Relaxed structures: Y2Ir4CoSi3

In Y2Ir4CoSi3, one Ir atom in 16 (site 1 of 3) was replaced by Ni, Pd or Ag. All runs used one cell of 40 atoms, in which the atoms and the lattice relaxed.

Y2Ir4CoSi3 (P-4m2), spin-polarized, relaxed in r2SCAN:
{"group": "P-4m2", "cell": {"a": 4.089, "c": 9.889}, "sites": [["Co", "1a", 0, 0, 0], ["Ir", "1c", 0.5, 0.5, 0.5], ["Ir", "1d", 0, 0, 0.5], ["Ir", "2g", 0, 0.5, 0.8683], ["Si", "1b", 0.5, 0.5, 0], ["Si", "2g", 0, 0.5, 0.6299], ["Y", "2g", 0, 0.5, 0.2476]]}

Y2Ir4CoSi3 (P-4m2), spin-polarized, relaxed in PBEsol:
{"group": "P-4m2", "cell": {"a": 4.049, "c": 9.863}, "sites": [["Co", "1a", 0, 0, 0], ["Ir", "1c", 0.5, 0.5, 0.5], ["Ir", "1d", 0, 0, 0.5], ["Ir", "2g", 0, 0.5, 0.8691], ["Si", "1b", 0.5, 0.5, 0], ["Si", "2g", 0, 0.5, 0.6313], ["Y", "2g", 0, 0.5, 0.248]]}

Y2Ir4CoSi3 (P-4m2), spin-polarized, relaxed in r2SCAN+rVV10:
{"group": "P-4m2", "cell": {"a": 4.077, "c": 9.866}, "sites": [["Co", "1a", 0, 0, 0], ["Ir", "1c", 0.5, 0.5, 0.5], ["Ir", "1d", 0, 0, 0.5], ["Ir", "2g", 0, 0.5, 0.8683], ["Si", "1b", 0.5, 0.5, 0], ["Si", "2g", 0, 0.5, 0.6301], ["Y", "2g", 0, 0.5, 0.2477]]}

Y2Ir4CoSi3 (P-4m2), spin-polarized, relaxed in HSE06:
{"group": "P-4m2", "cell": {"a": 4.082, "c": 9.887}, "sites": [["Co", "1a", 0, 0, 0], ["Ir", "1c", 0.5, 0.5, 0.5], ["Ir", "1d", 0, 0, 0.5], ["Ir", "2g", 0, 0.5, 0.8668], ["Si", "1b", 0.5, 0.5, 0], ["Si", "2g", 0, 0.5, 0.6292], ["Y", "2g", 0, 0.5, 0.2481]]}

Y2Ir4CoSi3 (P-4m2), spin-polarized, relaxed in HSE12s:
{"group": "P-4m2", "cell": {"a": 4.077, "c": 9.875}, "sites": [["Co", "1a", 0, 0, 0], ["Ir", "1c", 0.5, 0.5, 0.5], ["Ir", "1d", 0, 0, 0.5], ["Ir", "2g", 0, 0.5, 0.8658], ["Si", "1b", 0.5, 0.5, 0], ["Si", "2g", 0, 0.5, 0.6286], ["Y", "2g", 0, 0.5, 0.2486]]}

Ni substituting for Ir (site 1 of 3) in Y2Ir4CoSi3 (P-4m2), 1 in 16, spin-polarized, relaxed in r2SCAN:
{"group": "I-4m2", "cell": {"a": 8.129, "c": 19.913}, "sites": [["Co", "8g", 0.2497, 0.2497, 0], ["Ir", "2d", 0, 0.5, 0.75], ["Ir", "4e", 0, 0, 0.2502], ["Ir", "8h", 0.2473, 0.2527, 0.25], ["Ir", "8i", 0, 0.2499, 0.0664], ["Ir", "8i", 0, 0.25, 0.566], ["Ni", "2c", 0, 0.5, 0.25], ["Si", "2a", 0, 0, 0], ["Si", "2b", 0, 0, 0.5], ["Si", "4f", 0, 0.5, 0.5], ["Si", "8i", 0, 0.2497, 0.6847], ["Si", "8i", 0, 0.2519, 0.1848], ["Y", "8i", 0, 0.2492, 0.8761], ["Y", "8i", 0, 0.2495, 0.3759]]}

Ni substituting for Ir (site 1 of 3) in Y2Ir4CoSi3 (P-4m2), 1 in 16, spin-polarized, relaxed in PBEsol:
{"group": "I-4m2", "cell": {"a": 8.044, "c": 19.878}, "sites": [["Co", "8g", 0.2497, 0.2497, 0], ["Ir", "2d", 0, 0.5, 0.75], ["Ir", "4e", 0, 0, 0.2499], ["Ir", "8h", 0.2474, 0.2526, 0.25], ["Ir", "8i", 0, 0.2501, 0.5659], ["Ir", "8i", 0, 0.2502, 0.0662], ["Ni", "2c", 0, 0.5, 0.25], ["Si", "2a", 0, 0, 0], ["Si", "2b", 0, 0, 0.5], ["Si", "4f", 0, 0.5, 0.0001], ["Si", "8i", 0, 0.2495, 0.6842], ["Si", "8i", 0, 0.253, 0.1843], ["Y", "8i", 0, 0.2491, 0.876], ["Y", "8i", 0, 0.2492, 0.3759]]}

Ni substituting for Ir (site 1 of 3) in Y2Ir4CoSi3 (P-4m2), 1 in 16, spin-polarized, relaxed in r2SCAN+rVV10:
{"group": "I-4m2", "cell": {"a": 8.104, "c": 19.872}, "sites": [["Co", "8g", 0.2498, 0.2498, 0], ["Ir", "2d", 0, 0.5, 0.75], ["Ir", "4e", 0, 0, 0.2501], ["Ir", "8h", 0.2473, 0.2527, 0.25], ["Ir", "8i", 0, 0.2499, 0.0664], ["Ir", "8i", 0, 0.25, 0.5661], ["Ni", "2c", 0, 0.5, 0.25], ["Si", "2a", 0, 0, 0], ["Si", "2b", 0, 0, 0.5], ["Si", "4f", 0, 0.5, 0.5], ["Si", "8i", 0, 0.2496, 0.6846], ["Si", "8i", 0, 0.2522, 0.1847], ["Y", "8i", 0, 0.2492, 0.876], ["Y", "8i", 0, 0.2495, 0.3759]]}

Ni substituting for Ir (site 1 of 3) in Y2Ir4CoSi3 (P-4m2), 1 in 16, spin-polarized, relaxed in HSE06:
{"group": "I-4m2", "cell": {"a": 8.114, "c": 19.932}, "sites": [["Co", "8g", 0.2494, 0.2494, 0], ["Ir", "2d", 0, 0.5, 0.75], ["Ir", "4e", 0, 0, 0.2508], ["Ir", "8h", 0.2473, 0.2527, 0.25], ["Ir", "8i", 0, 0.2499, 0.0675], ["Ir", "8i", 0, 0.25, 0.5664], ["Ni", "2c", 0, 0.5, 0.25], ["Si", "2a", 0, 0, 0], ["Si", "2b", 0, 0, 0.5], ["Si", "4f", 0, 0.5, 0.0001], ["Si", "8i", 0, 0.2496, 0.1853], ["Si", "8i", 0, 0.2503, 0.6847], ["Y", "8i", 0, 0.2491, 0.3757], ["Y", "8i", 0, 0.2494, 0.8757]]}

Pd substituting for Ir (site 1 of 3) in Y2Ir4CoSi3 (P-4m2), 1 in 16, spin-polarized, relaxed in r2SCAN:
{"group": "I-4m2", "cell": {"a": 8.163, "c": 19.88}, "sites": [["Co", "8g", 0.2497, 0.2497, 0], ["Ir", "2d", 0, 0.5, 0.75], ["Ir", "4e", 0, 0, 0.2511], ["Ir", "8h", 0.2489, 0.2511, 0.25], ["Ir", "8i", 0, 0.2498, 0.066], ["Ir", "8i", 0, 0.25, 0.5655], ["Pd", "2c", 0, 0.5, 0.25], ["Si", "2a", 0, 0, 0], ["Si", "2b", 0, 0, 0.5], ["Si", "4f", 0, 0.5, 0.0001], ["Si", "8i", 0, 0.2435, 0.1839], ["Si", "8i", 0, 0.2502, 0.6844], ["Y", "8i", 0, 0.2484, 0.3769], ["Y", "8i", 0, 0.251, 0.8767]]}

Pd substituting for Ir (site 1 of 3) in Y2Ir4CoSi3 (P-4m2), 1 in 16, spin-polarized, relaxed in PBEsol:
{"group": "I-4m2", "cell": {"a": 8.081, "c": 19.837}, "sites": [["Co", "8g", 0.2498, 0.2498, 0], ["Ir", "2d", 0, 0.5, 0.75], ["Ir", "4e", 0, 0, 0.2509], ["Ir", "8h", 0.2489, 0.2511, 0.25], ["Ir", "8i", 0, 0.2498, 0.0657], ["Ir", "8i", 0, 0.2501, 0.5654], ["Pd", "2c", 0, 0.5, 0.25], ["Si", "2a", 0, 0, 0], ["Si", "2b", 0, 0, 0.5], ["Si", "4f", 0, 0.5, 0.0002], ["Si", "8i", 0, 0.2445, 0.1834], ["Si", "8i", 0, 0.25, 0.6839], ["Y", "8i", 0, 0.2483, 0.3768], ["Y", "8i", 0, 0.251, 0.8767]]}

Pd substituting for Ir (site 1 of 3) in Y2Ir4CoSi3 (P-4m2), 1 in 16, spin-polarized, relaxed in r2SCAN+rVV10:
{"group": "I-4m2", "cell": {"a": 8.14, "c": 19.836}, "sites": [["Co", "8g", 0.2497, 0.2497, 0], ["Ir", "2d", 0, 0.5, 0.75], ["Ir", "4e", 0, 0, 0.2511], ["Ir", "8h", 0.2489, 0.2511, 0.25], ["Ir", "8i", 0, 0.2498, 0.066], ["Ir", "8i", 0, 0.25, 0.5655], ["Pd", "2c", 0, 0.5, 0.25], ["Si", "2a", 0, 0, 0], ["Si", "2b", 0, 0, 0.5], ["Si", "4f", 0, 0.5, 0.0001], ["Si", "8i", 0, 0.2437, 0.1838], ["Si", "8i", 0, 0.2502, 0.6843], ["Y", "8i", 0, 0.2484, 0.3768], ["Y", "8i", 0, 0.251, 0.8767]]}

Pd substituting for Ir (site 1 of 3) in Y2Ir4CoSi3 (P-4m2), 1 in 16, spin-polarized, relaxed in HSE06:
{"group": "I-4m2", "cell": {"a": 8.145, "c": 19.902}, "sites": [["Co", "8g", 0.2495, 0.2495, 0], ["Ir", "2d", 0, 0.5, 0.75], ["Ir", "4e", 0, 0, 0.2515], ["Ir", "8h", 0.249, 0.251, 0.25], ["Ir", "8i", 0, 0.2499, 0.067], ["Ir", "8i", 0, 0.2499, 0.5661], ["Pd", "2c", 0, 0.5, 0.25], ["Si", "2a", 0, 0, 0], ["Si", "2b", 0, 0, 0.5], ["Si", "4f", 0, 0.5, 0.5], ["Si", "8i", 0, 0.2426, 0.1844], ["Si", "8i", 0, 0.2506, 0.6845], ["Y", "8i", 0, 0.2482, 0.3766], ["Y", "8i", 0, 0.251, 0.8763]]}

Pd substituting for Ir (site 1 of 3) in Y2Ir4CoSi3 (P-4m2), 1 in 16, spin-polarized, relaxed in HSE12s:
{"group": "I-4m2", "cell": {"a": 8.139, "c": 19.867}, "sites": [["Co", "8g", 0.2495, 0.2495, 0], ["Ir", "2d", 0, 0.5, 0.75], ["Ir", "4e", 0, 0, 0.2514], ["Ir", "8h", 0.249, 0.251, 0.25], ["Ir", "8i", 0, 0.2498, 0.5666], ["Ir", "8i", 0, 0.25, 0.0674], ["Pd", "2c", 0, 0.5, 0.25], ["Si", "2a", 0, 0, 0], ["Si", "2b", 0, 0, 0.5], ["Si", "4f", 0, 0.5, 0.5001], ["Si", "8i", 0, 0.2424, 0.1845], ["Si", "8i", 0, 0.2504, 0.6849], ["Y", "8i", 0, 0.2483, 0.3764], ["Y", "8i", 0, 0.2508, 0.8762]]}

Ag substituting for Ir (site 1 of 3) in Y2Ir4CoSi3 (P-4m2), 1 in 16, spin-polarized, relaxed in r2SCAN:
{"group": "I-4m2", "cell": {"a": 8.17, "c": 19.943}, "sites": [["Ag", "2c", 0, 0.5, 0.25], ["Co", "8g", 0.25, 0.25, 0], ["Ir", "2d", 0, 0.5, 0.75], ["Ir", "4e", 0, 0, 0.2516], ["Ir", "8h", 0.2485, 0.2515, 0.25], ["Ir", "8i", 0, 0.2496, 0.0653], ["Ir", "8i", 0, 0.2498, 0.5655], ["Si", "2a", 0, 0, 0], ["Si", "2b", 0, 0, 0.5], ["Si", "4f", 0, 0.5, 0.5002], ["Si", "8i", 0, 0.2366, 0.182], ["Si", "8i", 0, 0.2501, 0.6842], ["Y", "8i", 0, 0.2468, 0.378], ["Y", "8i", 0, 0.2527, 0.8772]]}

Ag substituting for Ir (site 1 of 3) in Y2Ir4CoSi3 (P-4m2), 1 in 16, spin-polarized, relaxed in PBEsol:
{"group": "I-4m2", "cell": {"a": 8.081, "c": 19.931}, "sites": [["Ag", "2c", 0, 0.5, 0.25], ["Co", "8g", 0.2498, 0.2498, 0.5], ["Ir", "2d", 0, 0.5, 0.75], ["Ir", "4e", 0, 0, 0.2516], ["Ir", "8h", 0.2484, 0.2516, 0.25], ["Ir", "8i", 0, 0.2495, 0.0651], ["Ir", "8i", 0, 0.25, 0.5654], ["Si", "2a", 0, 0, 0], ["Si", "2b", 0, 0, 0.5], ["Si", "4f", 0, 0.5, 0.5], ["Si", "8i", 0, 0.2375, 0.1816], ["Si", "8i", 0, 0.2499, 0.6837], ["Y", "8i", 0, 0.247, 0.3779], ["Y", "8i", 0, 0.2526, 0.8772]]}

Ag substituting for Ir (site 1 of 3) in Y2Ir4CoSi3 (P-4m2), 1 in 16, spin-polarized, relaxed in r2SCAN+rVV10:
{"group": "I-4m2", "cell": {"a": 8.144, "c": 19.906}, "sites": [["Ag", "2c", 0, 0.5, 0.25], ["Co", "8g", 0.25, 0.25, 0.5], ["Ir", "2d", 0, 0.5, 0.75], ["Ir", "4e", 0, 0, 0.2516], ["Ir", "8h", 0.2484, 0.2516, 0.25], ["Ir", "8i", 0, 0.2496, 0.0653], ["Ir", "8i", 0, 0.2498, 0.5655], ["Si", "2a", 0, 0, 0], ["Si", "2b", 0, 0, 0.5], ["Si", "4f", 0, 0.5, 0.5002], ["Si", "8i", 0, 0.2369, 0.1819], ["Si", "8i", 0, 0.2501, 0.6841], ["Y", "8i", 0, 0.247, 0.3779], ["Y", "8i", 0, 0.2527, 0.8771]]}

Ag substituting for Ir (site 1 of 3) in Y2Ir4CoSi3 (P-4m2), 1 in 16, spin-polarized, relaxed in HSE06:
{"group": "I-4m2", "cell": {"a": 8.144, "c": 20.002}, "sites": [["Ag", "2c", 0, 0.5, 0.25], ["Co", "8g", 0.2498, 0.2498, 0], ["Ir", "2d", 0, 0.5, 0.75], ["Ir", "4e", 0, 0, 0.2519], ["Ir", "8h", 0.2484, 0.2516, 0.25], ["Ir", "8i", 0, 0.2495, 0.5661], ["Ir", "8i", 0, 0.2497, 0.0661], ["Si", "2a", 0, 0, 0], ["Si", "2b", 0, 0, 0.5], ["Si", "4f", 0, 0.5, 0.5005], ["Si", "8i", 0, 0.2348, 0.182], ["Si", "8i", 0, 0.2502, 0.6843], ["Y", "8i", 0, 0.2466, 0.3778], ["Y", "8i", 0, 0.2529, 0.8767]]}

Ag substituting for Ir (site 1 of 3) in Y2Ir4CoSi3 (P-4m2), 1 in 16, spin-polarized, relaxed in HSE12s:
{"group": "I-4m2", "cell": {"a": 8.14, "c": 19.968}, "sites": [["Ag", "2c", 0, 0.5, 0.25], ["Co", "8g", 0.2498, 0.2498, 0], ["Ir", "2d", 0, 0.5, 0.75], ["Ir", "4e", 0, 0, 0.2519], ["Ir", "8h", 0.2485, 0.2515, 0.25], ["Ir", "8i", 0, 0.2492, 0.5667], ["Ir", "8i", 0, 0.2497, 0.0665], ["Si", "2a", 0, 0, 0], ["Si", "2b", 0, 0, 0.5], ["Si", "4f", 0, 0.5, 0.5006], ["Si", "8i", 0, 0.2343, 0.1822], ["Si", "8i", 0, 0.25, 0.6846], ["Y", "8i", 0, 0.2466, 0.3776], ["Y", "8i", 0, 0.2528, 0.8765]]}
